Crystal record: TiNb5W2Co4 (I4/mmm)

This crystal was built from Ti3WCo2 (P4/mmm) by replacing 83.3% of the Ti by Nb in an ordered pattern.

Structure relaxed by r2SCAN in our DFT code. Also run on that structure: the hybrid HSE06 (our DFT code) and PBEsol+SOC (VASP). Relaxed separately: PBEsol (our DFT code).

Computing times, on virtual CPUs of a shared AMD EPYC server
Method | k-points | One run
r2SCAN (our DFT code) | 7×7×7 | 3.8 min on 2 CPUs
r2SCAN (GPAW) | 7×7×7 | not given
PBEsol (our DFT code) | 7×7×7 | 1.9 min on 1 CPU
PBEsol+SOC (VASP) | 7×7×7 | not given
r2SCAN+rVV10 (our DFT code) | 7×7×7 | 6.7 min on 4 CPUs
HSE06 (our DFT code) | 7×7×7 | 6.2 min on 16 CPUs
HSEsol (our DFT code) | 7×7×7 | 5.5 min on 16 CPUs
One run is the wall time to compute the 12-atom cell from scratch, at fixed geometry with those k-points, plus any analysis of its bands, orbitals and charges, which differs between methods.

r2SCAN tends to overstate a metal's moments. HSE06 tends to make a metal's bands too wide and its moments too large, so a GGA is often nearer to measurement. The density of states is a broadened average over interpolated bands, and can be 20% or more from the value at the Fermi level itself. The spins were started parallel, and another order may lie lower. A review of the runs doubts the spin moment per atom from PBEsol+SOC (VASP), as the result may owe much to the strain of another method's geometry.

The crystal is tetragonal (I4/mmm). Its primitive cell in POSCAR format:
TiNb5W2Co4
1.0
-3.1536 3.1536 0
-3.1536 -3.1536 0
3.1536 0 9.2382
Nb Ti Co W
5 1 4 2
Direct
0 0 0
0.1631 0.1631 0.3261
0.663 0.663 0.326
0.337 0.337 0.674
0.8369 0.8369 0.6739
0.5 0.5 0
0.0803 0.5803 0.1607
0.5803 0.0803 0.1607
0.4197 0.9197 0.8393
0.9197 0.4197 0.8393
0.25 0.75 0.5
0.75 0.25 0.5

Property | Method and value
Formation energy (eV/atom) | r2SCAN gives −0.102, PBEsol gives −0.066
Spin moment per atom (μB) | r2SCAN gives 0.47, HSE06 gives 0.48, PBEsol gives 0.12, PBEsol+SOC gives 0.34
Volume per atom (Å³) | r2SCAN gives 15.31, PBEsol gives 14.62
Density of states within 0.4 eV of E_F (states/eV per atom) | r2SCAN gives 0.69, HSE06 gives 0.48, PBEsol gives 1.11, PBEsol+SOC gives 1.08

It has no band gap in r2SCAN. It has none in HSE06 or HSEsol either.

At 0 K, the machine-learned potential SevenNet-0 finds it unstable, with imaginary vibration at the zone centre (down to 87i cm⁻¹). Its r2SCAN energy of mixing from Ti3WCo2 and Nb3WCo2 in the P4/mmm structure is −12 meV/atom.